Relaxed structures: PdNiAg2

In PdNiAg2, the spins of the Ni atoms were started parallel, alternating in sign from one plane of Ni to the next, or absent. Indices refer to the conventional cell of the ordered crystal (Pmmm). On the tetragonal axes of the simpler crystal in which Ni and Pd aren't told apart, (001) is of the type {100}, (010) is of the type {001} and (100) is of the type {100}. The atoms, the lattice and the sizes of the moments relaxed in each state.

PdNiAg2 (Pmmm), spins ferromagnetic, relaxed in PBE (Quantum ESPRESSO):
{"group": "Pmmm", "cell": {"a": 2.802, "b": 3.941, "c": 5.596}, "sites": [["Ag", "2t", 0.5, 0.5, 0.2418], ["Ni", "1a", 0, 0, 0], ["Pd", "1c", 0, 0, 0.5]]}

PdNiAg2 (Pmmm), spins alternating (001) planes, relaxed in PBE (Quantum ESPRESSO):
{"group": "Pmmm", "cell": {"a": 2.795, "b": 3.954, "c": 5.588}, "sites": [["Ag", "2t", 0.5, 0.5, 0.242], ["Ni", "1a", 0, 0, 0], ["Pd", "1c", 0, 0, 0.5]]}

PdNiAg2 (Pmmm), spins alternating (010) planes, relaxed in PBE (Quantum ESPRESSO):
{"group": "Pmmm", "cell": {"a": 2.799, "b": 3.949, "c": 5.596}, "sites": [["Ag", "2t", 0.5, 0.5, 0.242], ["Ni", "1a", 0, 0, 0], ["Pd", "1c", 0, 0, 0.5]]}

PdNiAg2 (Pmmm), spins alternating (100) planes, relaxed in PBE (Quantum ESPRESSO):
{"group": "Pmmm", "cell": {"a": 2.8, "b": 3.954, "c": 5.57}, "sites": [["Ag", "2t", 0.5, 0.5, 0.242], ["Ni", "1a", 0, 0, 0], ["Pd", "1c", 0, 0, 0.5]]}

PdNiAg2 (Pmmm), no spin, relaxed in PBE (Quantum ESPRESSO):
{"group": "Pmmm", "cell": {"a": 2.796, "b": 3.955, "c": 5.58}, "sites": [["Ag", "2t", 0.5, 0.5, 0.2419], ["Ni", "1a", 0, 0, 0], ["Pd", "1c", 0, 0, 0.5]]}
